Relaxed structures: HfZr3O8

In HfZr3O8, every O atom was replaced by S or Se. Each began in the structure of HfZr3O8, and the atoms and the lattice relaxed within its symmetry.

HfZr3S8 (P-43m), unstable to distortion according to a learned potential, relaxed in PBEsol (VASP):
{"group": "P-43m", "cell": {"a": 6.207}, "sites": [["Hf", "1b", 0.5, 0.5, 0.5], ["S", "4e", 0.212, 0.212, 0.788], ["S", "4e", 0.2734, 0.2734, 0.2734], ["Zr", "3d", 0, 0, 0.5]]}

HfZr3Se8 (P-43m), unstable to distortion according to a learned potential, relaxed in PBEsol (VASP):
{"group": "P-43m", "cell": {"a": 6.527}, "sites": [["Hf", "1b", 0.5, 0.5, 0.5], ["Se", "4e", 0.2139, 0.2139, 0.7861], ["Se", "4e", 0.2725, 0.2725, 0.2725], ["Zr", "3d", 0, 0, 0.5]]}
